Relaxed structures: La3Ru2Zn9

One point defect at a time was put into La3Ru2Zn9: Ru-on-La antisite (17-fold site); La interstitial; O interstitial. The perfect cell has 28 atoms. Its lattice was held, and the atoms relaxed.

La3Ru2Zn9 (C2/m), relaxed in r2SCAN+rVV10:
{"group": "C2/m", "cell": {"a": 13.017, "b": 9.566, "c": 4.421, "beta": 109.85}, "sites": [["La", "2a", 0, 0, 0], ["La", "4i", 0.1986, 0.5, 0.6985], ["Ru", "4h", 0, 0.3367, 0.5], ["Zn", "2b", 0, 0.5, 0], ["Zn", "8j", 0.118, 0.2829, 0.1181], ["Zn", "8j", 0.1547, 0.1522, 0.655]]}

A neutral Ru-on-La antisite (17-fold site) in La3Ru2Zn9 (C2/m), 28-atom cell, relaxed in r2SCAN:
28
Lattice="-2.2158 4.8152 6.1739 -2.2158 -4.8152 6.1739 8.8657 0 0.0009" pbc="T T T"
La 0.188 0 0.146
Zn 6.445 -1.472 2.046
Zn 2.357 -1.351 2.011
Zn 2.357 1.351 2.011
Zn 6.445 1.472 2.046
Zn 4.366 -2.502 3.788
La -0.223 0 3.776
Zn 4.366 2.502 3.788
Ru 5.291 0 3.95
Zn 2.123 -2.027 4.716
Zn 2.123 2.027 4.716
Zn 6.609 -2.107 4.803
Zn 6.609 2.107 4.803
Zn 2.148 0 6.133
Ru 4.39 -1.48 6.166
Zn -2.22 0 6.232
Ru 4.39 1.48 6.166
Ru -0.031 -1.651 6.264
Ru -0.031 1.651 6.264
Zn 2.2 -2.116 7.444
Zn 2.2 2.116 7.444
Zn -2.334 -2.091 7.697
Zn -2.334 2.091 7.697
La -0.031 0 8.637
La 4.304 0 8.686
Zn -2.253 -1.426 10.503
Zn -2.253 1.426 10.503
La 0.441 0 12.095

A neutral Ru-on-La antisite (17-fold site) in La3Ru2Zn9 (C2/m), 28-atom cell, relaxed in PBEsol:
28
Lattice="-2.2081 4.7456 6.0593 -2.2081 -4.7456 6.0593 8.8362 0 0.0014" pbc="T T T"
La 0.004 0 0.089
Zn 2.335 -1.306 1.92
Zn 2.335 1.306 1.92
Zn 6.426 -1.419 2.011
Zn 6.426 1.419 2.011
La -0.175 0 3.685
Zn 4.377 -2.595 3.774
Zn 4.377 2.595 3.774
Ru 5.162 0 3.877
Zn 2.133 -1.991 4.579
Zn 2.133 1.991 4.579
Zn 6.612 -2.049 4.677
Zn 6.612 2.049 4.677
Zn 2.178 0 6.012
Ru -0.016 -1.573 6.129
Ru 4.394 -1.479 6.074
Zn -2.215 0 6.127
Ru 4.394 1.479 6.074
Ru -0.016 1.573 6.129
Zn 2.194 -2.092 7.332
Zn 2.194 2.092 7.332
Zn -2.288 -2.069 7.605
Zn -2.288 2.069 7.605
La -0.001 0 8.501
La 4.313 0 8.526
Zn -2.246 -1.372 10.328
Zn -2.246 1.372 10.328
La 0.355 0 11.884

A neutral Ru-on-La antisite (17-fold site) in La3Ru2Zn9 (C2/m), 28-atom cell, relaxed in r2SCAN+rVV10:
28
Lattice="-2.2101 4.783 6.1218 -2.2101 -4.783 6.1218 8.8423 0 0.0007" pbc="T T T"
La 0.136 0 0.132
Zn 6.429 -1.453 2.028
Zn 2.363 -1.33 1.99
Zn 2.363 1.33 1.99
Zn 6.429 1.453 2.028
La -0.208 0 3.73
Zn 4.359 -2.526 3.77
Zn 4.359 2.526 3.77
Ru 5.229 0 3.91
Zn 6.596 -2.083 4.749
Zn 2.122 -2.007 4.66
Zn 2.122 2.007 4.66
Zn 6.596 2.083 4.749
Ru 4.382 -1.478 6.118
Zn 2.149 0 6.081
Ru 4.382 1.478 6.118
Ru -0.029 -1.631 6.206
Zn -2.216 0 6.182
Ru -0.029 1.631 6.206
Zn 2.195 -2.105 7.388
Zn 2.195 2.105 7.388
Zn -2.317 -2.075 7.654
Zn -2.317 2.075 7.654
La -0.022 0 8.578
La 4.296 0 8.625
Zn -2.247 -1.411 10.412
Zn -2.247 1.411 10.412
La 0.42 0 11.989

A neutral La interstitial in La3Ru2Zn9 (C2/m), 28-atom cell, relaxed in r2SCAN:
{"group": "C2/m", "cell": {"a": 13.119, "b": 9.63, "c": 8.866, "beta": 109.74}, "sites": [["La", "2a", 0, 0, 0], ["La", "4i", 0.0279, 0, 0.3529], ["La", "4i", 0.1947, 0.5, 0.8467], ["La", "4i", 0.1981, 0.5, 0.3555], ["Ru", "8j", 0.0046, 0.3365, 0.2485], ["Zn", "2b", 0, 0.5, 0], ["Zn", "2d", 0, 0.5, 0.5], ["Zn", "8j", 0.1048, 0.2681, 0.5553], ["Zn", "8j", 0.1135, 0.2843, 0.0507], ["Zn", "8j", 0.1718, 0.1642, 0.8386], ["Zn", "8j", 0.1911, 0.19, 0.3262]]}

A neutral La interstitial in La3Ru2Zn9 (C2/m), 28-atom cell, relaxed in PBEsol:
{"group": "C2/m", "cell": {"a": 12.898, "b": 9.491, "c": 8.836, "beta": 110.01}, "sites": [["La", "2a", 0, 0, 0], ["La", "4i", 0.0267, 0, 0.3536], ["La", "4i", 0.195, 0.5, 0.8464], ["La", "4i", 0.2, 0.5, 0.357], ["Ru", "8j", 0.0047, 0.3379, 0.2483], ["Zn", "2b", 0, 0.5, 0], ["Zn", "2d", 0, 0.5, 0.5], ["Zn", "8j", 0.1053, 0.2667, 0.556], ["Zn", "8j", 0.1149, 0.2839, 0.0513], ["Zn", "8j", 0.1726, 0.162, 0.8404], ["Zn", "8j", 0.191, 0.188, 0.3268]]}

A neutral La interstitial in La3Ru2Zn9 (C2/m), 28-atom cell, relaxed in r2SCAN+rVV10:
{"group": "C2/m", "cell": {"a": 13.017, "b": 9.566, "c": 8.842, "beta": 109.85}, "sites": [["La", "2a", 0, 0, 0], ["La", "4i", 0.0285, 0, 0.3541], ["La", "4i", 0.1956, 0.5, 0.8471], ["La", "4i", 0.1997, 0.5, 0.3569], ["Ru", "8j", 0.0047, 0.337, 0.2483], ["Zn", "2b", 0, 0.5, 0], ["Zn", "2d", 0, 0.5, 0.5], ["Zn", "8j", 0.105, 0.2681, 0.5556], ["Zn", "8j", 0.1142, 0.2842, 0.0507], ["Zn", "8j", 0.1717, 0.1631, 0.8386], ["Zn", "8j", 0.1913, 0.1901, 0.326]]}

A neutral O interstitial in La3Ru2Zn9 (C2/m), 28-atom cell, relaxed in r2SCAN:
29
Lattice="-2.2158 4.8152 6.1739 -2.2158 -4.8152 6.1739 8.8657 0 0.0009" pbc="T T T"
La 0.366 0 0.089
La 4.229 0 0.114
O 2.277 0 1.494
La 0.111 0 3.626
La 4.475 0 3.64
Zn 2.304 -2.146 4.677
Zn 6.715 -2.134 4.662
Zn 2.304 2.146 4.677
Zn 6.715 2.134 4.662
Ru 0.068 -1.533 6.028
Zn -2.143 0 6.041
Zn 2.295 0 6.04
Ru 0.068 1.533 6.028
Ru 4.517 -1.549 6.087
Ru 4.517 1.549 6.087
Zn -2.176 -2.018 7.532
Zn 2.329 -2.045 7.47
Zn -2.176 2.018 7.532
Zn 2.329 2.045 7.47
Zn 4.509 -3.401 7.906
Zn 4.509 3.401 7.906
Zn 0.086 -2.919 8.243
Zn 0.086 2.919 8.243
La 0.09 0 8.585
La 4.495 0 8.568
Zn -2.144 -1.5 10.314
Zn -2.144 1.5 10.314
Zn 2.3 -1.334 10.598
Zn 2.3 1.334 10.598

A neutral O interstitial in La3Ru2Zn9 (C2/m), 28-atom cell, relaxed in PBEsol:
29
Lattice="-2.2081 4.7456 6.0593 -2.2081 -4.7456 6.0593 8.8362 0 0.0014" pbc="T T T"
La 0.331 0 0.065
La 4.249 0 0.105
O 2.275 0 1.38
La 0.118 0 3.551
La 4.453 0 3.566
Zn 6.695 -2.092 4.523
Zn 6.695 2.092 4.523
Zn 2.292 -2.113 4.597
Zn 2.292 2.113 4.597
Ru 0.067 -1.491 5.92
Zn -2.139 0 5.922
Ru 0.067 1.491 5.92
Ru 4.501 -1.52 5.983
Zn 2.289 0 5.951
Ru 4.501 1.52 5.983
Zn -2.17 -1.998 7.415
Zn 2.327 -2.011 7.41
Zn -2.17 1.998 7.415
Zn 2.327 2.011 7.41
Zn 4.498 -3.368 7.802
Zn 4.498 3.368 7.802
Zn 0.08 -2.894 8.1
Zn 0.08 2.894 8.1
La 0.084 0 8.433
La 4.491 0 8.417
Zn -2.132 -1.445 10.123
Zn -2.132 1.445 10.123
Zn 2.29 -1.33 10.329
Zn 2.29 1.33 10.329

A neutral O interstitial in La3Ru2Zn9 (C2/m), 28-atom cell, relaxed in r2SCAN+rVV10:
29
Lattice="-2.2101 4.783 6.1218 -2.2101 -4.783 6.1218 8.8423 0 0.0007" pbc="T T T"
La 0.356 0 0.076
La 4.227 0 0.116
O 2.268 0 1.491
La 0.118 0 3.582
La 4.455 0 3.596
Zn 2.297 -2.134 4.645
Zn 6.698 -2.113 4.597
Zn 2.297 2.134 4.645
Zn 6.698 2.113 4.597
Ru 0.068 -1.522 5.978
Ru 4.505 -1.545 6.037
Zn -2.139 0 5.981
Zn 2.29 0 5.997
Ru 0.068 1.522 5.978
Ru 4.505 1.545 6.037
Zn 2.324 -2.027 7.44
Zn 2.324 2.027 7.44
Zn -2.17 -2.007 7.473
Zn -2.17 2.007 7.473
Zn 4.499 -3.383 7.858
Zn 4.499 3.383 7.858
Zn 0.082 -2.898 8.183
Zn 0.082 2.898 8.183
La 0.086 0 8.52
La 4.488 0 8.499
Zn -2.135 -1.483 10.221
Zn -2.135 1.483 10.221
Zn 2.293 -1.331 10.472
Zn 2.293 1.331 10.472
